Relaxed structures: NbZr2O6

Biaxial strain was applied to NbZr2O6 in the (0001) plane. Positive strain is tensile. Indices refer to the conventional cell of the ordered crystal (P-3m1). On the cubic axes of the simpler crystal in which Zr and Nb aren't told apart, (0001) is of the type {111}. The atoms and the rest of the lattice relaxed, so that the only stress is the imposed one.

NbZr2O6 (P-3m1), unstable to distortion according to a learned potential, relaxed in PBEsol (Quantum ESPRESSO):
{"group": "P-3m1", "cell": {"a": 3.557, "c": 8.699}, "sites": [["Nb", "1b", 0, 0, 0.5], ["O", "2c", 0, 0, 0.2552], ["O", "2d", "1/3", "2/3", 0.0841], ["O", "2d", "1/3", "2/3", 0.5761], ["Zr", "2d", "1/3", "2/3", 0.8305]]}

NbZr2O6 (P-3m1), unstable to distortion according to a learned potential, relaxed in WC (SIESTA):
{"group": "P-3m1", "cell": {"a": 3.567, "c": 8.721}, "sites": [["Nb", "1b", 0, 0, 0.5], ["O", "2c", 0, 0, 0.2552], ["O", "2d", "1/3", "2/3", 0.0841], ["O", "2d", "1/3", "2/3", 0.5762], ["Zr", "2d", "1/3", "2/3", 0.8305]]}

NbZr2O6 (P-3m1), +1.2% biaxial strain in the (0001) plane, relaxed in r2SCAN (VASP):
{"group": "P-3m1", "cell": {"a": 3.616, "c": 8.623}, "sites": [["Nb", "1b", 0, 0, 0.5], ["O", "2c", 0, 0, 0.2534], ["O", "2d", "1/3", "2/3", 0.0852], ["O", "2d", "1/3", "2/3", 0.5748], ["Zr", "2d", "1/3", "2/3", 0.8304]]}

NbZr2O6 (P-3m1), +1.2% biaxial strain in the (0001) plane, relaxed in PBEsol (Quantum ESPRESSO):
{"group": "P-3m1", "cell": {"a": 3.6, "c": 8.56}, "sites": [["Nb", "1b", 0, 0, 0.5], ["O", "2c", 0, 0, 0.2534], ["O", "2d", "1/3", "2/3", 0.0854], ["O", "2d", "1/3", "2/3", 0.5737], ["Zr", "2d", "1/3", "2/3", 0.8305]]}

NbZr2O6 (P-3m1), +1.2% biaxial strain in the (0001) plane, relaxed in WC (SIESTA):
{"group": "P-3m1", "cell": {"a": 3.609, "c": 8.583}, "sites": [["Nb", "1b", 0, 0, 0.5], ["O", "2c", 0, 0, 0.2534], ["O", "2d", "1/3", "2/3", 0.0855], ["O", "2d", "1/3", "2/3", 0.5737], ["Zr", "2d", "1/3", "2/3", 0.8303]]}

NbZr2O6 (P-3m1), +2.4% biaxial strain in the (0001) plane, relaxed in r2SCAN (VASP):
{"group": "P-3m1", "cell": {"a": 3.659, "c": 8.495}, "sites": [["Nb", "1b", 0, 0, 0.5], ["O", "2c", 0, 0, 0.2518], ["O", "2d", "1/3", "2/3", 0.0865], ["O", "2d", "1/3", "2/3", 0.5727], ["Zr", "2d", "1/3", "2/3", 0.8304]]}

NbZr2O6 (P-3m1), +2.4% biaxial strain in the (0001) plane, relaxed in PBEsol (Quantum ESPRESSO):
{"group": "P-3m1", "cell": {"a": 3.642, "c": 8.428}, "sites": [["Nb", "1b", 0, 0, 0.5], ["O", "2c", 0, 0, 0.2515], ["O", "2d", "1/3", "2/3", 0.0868], ["O", "2d", "1/3", "2/3", 0.5713], ["Zr", "2d", "1/3", "2/3", 0.8304]]}

NbZr2O6 (P-3m1), +2.4% biaxial strain in the (0001) plane, relaxed in WC (SIESTA):
{"group": "P-3m1", "cell": {"a": 3.652, "c": 8.45}, "sites": [["Nb", "1b", 0, 0, 0.5], ["O", "2c", 0, 0, 0.2514], ["O", "2d", "1/3", "2/3", 0.087], ["O", "2d", "1/3", "2/3", 0.5713], ["Zr", "2d", "1/3", "2/3", 0.8302]]}

NbZr2O6 (P-3m1), +3.6% biaxial strain in the (0001) plane, relaxed in r2SCAN (VASP):
{"group": "P-3m1", "cell": {"a": 3.702, "c": 8.372}, "sites": [["Nb", "1b", 0, 0, 0.5], ["O", "2c", 0, 0, 0.2501], ["O", "2d", "1/3", "2/3", 0.088], ["O", "2d", "1/3", "2/3", 0.5707], ["Zr", "2d", "1/3", "2/3", 0.8303]]}

NbZr2O6 (P-3m1), +3.6% biaxial strain in the (0001) plane, relaxed in PBEsol (Quantum ESPRESSO):
{"group": "P-3m1", "cell": {"a": 3.685, "c": 8.301}, "sites": [["Nb", "1b", 0, 0, 0.5], ["O", "2c", 0, 0, 0.2496], ["O", "2d", "1/3", "2/3", 0.0885], ["O", "2d", "1/3", "2/3", 0.5689], ["Zr", "2d", "1/3", "2/3", 0.8302]]}

NbZr2O6 (P-3m1), +3.6% biaxial strain in the (0001) plane, relaxed in WC (SIESTA):
{"group": "P-3m1", "cell": {"a": 3.695, "c": 8.329}, "sites": [["Nb", "1b", 0, 0, 0.5], ["O", "2c", 0, 0, 0.2495], ["O", "2d", "1/3", "2/3", 0.0885], ["O", "2d", "1/3", "2/3", 0.5689], ["Zr", "2d", "1/3", "2/3", 0.8302]]}

NbZr2O6 (P-3m1), +3.6% biaxial strain in the (0001) plane, other dimensions held, relaxed in r2SCAN (VASP):
{"group": "P-3m1", "cell": {"a": 3.702, "c": 8.758}, "sites": [["Nb", "1b", 0, 0, 0.5], ["O", "2c", 0, 0, 0.2537], ["O", "2d", "1/3", "2/3", 0.0855], ["O", "2d", "1/3", "2/3", 0.575], ["Zr", "2d", "1/3", "2/3", 0.8302]]}

NbZr2O6 (P-3m1), +3.6% biaxial strain in the (0001) plane, other dimensions held, relaxed in PBEsol (Quantum ESPRESSO):
{"group": "P-3m1", "cell": {"a": 3.685, "c": 8.699}, "sites": [["Nb", "1b", 0, 0, 0.5], ["O", "2c", 0, 0, 0.2537], ["O", "2d", "1/3", "2/3", 0.0856], ["O", "2d", "1/3", "2/3", 0.5738], ["Zr", "2d", "1/3", "2/3", 0.8303]]}

NbZr2O6 (P-3m1), +3.6% biaxial strain in the (0001) plane, other dimensions held, relaxed in WC (SIESTA):
{"group": "P-3m1", "cell": {"a": 3.695, "c": 8.722}, "sites": [["Nb", "1b", 0, 0, 0.5], ["O", "2c", 0, 0, 0.2536], ["O", "2d", "1/3", "2/3", 0.0857], ["O", "2d", "1/3", "2/3", 0.5738], ["Zr", "2d", "1/3", "2/3", 0.8302]]}
